Trigonal SnGe11 from first principles

The starting structure is that of Ge (P6_3/mmc), with 1/12 of the Ge replaced by Sn in one ordered arrangement.

Method
Structure relaxed by PBE in the program GPAW. Relaxed separately: the machine-learned potential PET-OMAD-S and PBEsol (VASP).

Computing times, on virtual CPUs of a shared server
Method | k-points | One run
PBE (GPAW) | 8×8×2 | 3.1 min on 2 CPUs
PBEsol (VASP) | 8×8×2 | not given
PET-OMAD-S | n/a | under 1 s on 1 CPU
One run is the wall time to compute the 12-atom cell from scratch, at fixed geometry with those k-points, plus any analysis of its bands, orbitals and charges, which differs between methods.

Properties
Property | PBE | PET-OMAD-S | PBEsol
Formation energy (eV/atom) | 0.038 | 0.025 | 0.037
Volume per atom (Å³) | 24.91 | 23.75 | 24.06
Bulk modulus (GPa) | n/a | 58 | n/a

It has no band gap in PBE.

Stability
At 0 K, PET-OMAD-S finds no imaginary vibration in a supercell of 48 atoms. In PBE it is unstable against its elements.

Structure
Trigonal, P3m1 (No. 156), with a = 4.117 Å, c = 20.363 Å
Ge 1b (1/3, 2/3, 0.0131), 1a (0, 0, 0.1962), 1a (0, 0, 0.3187), 1b (1/3, 2/3, 0.3589), 1a (0, 0, 0.5224), 1b (1/3, 2/3, 0.4823), 1a (0, 0, 0.6458), 1b (1/3, 2/3, 0.6860), 1a (0, 0, 0.8494), 1b (1/3, 2/3, 0.8094), 1a (0, 0, 0.9729)
Sn 1b (1/3, 2/3, 0.1448)

Sn has 4 Ge at 2.60 to 2.68 Å.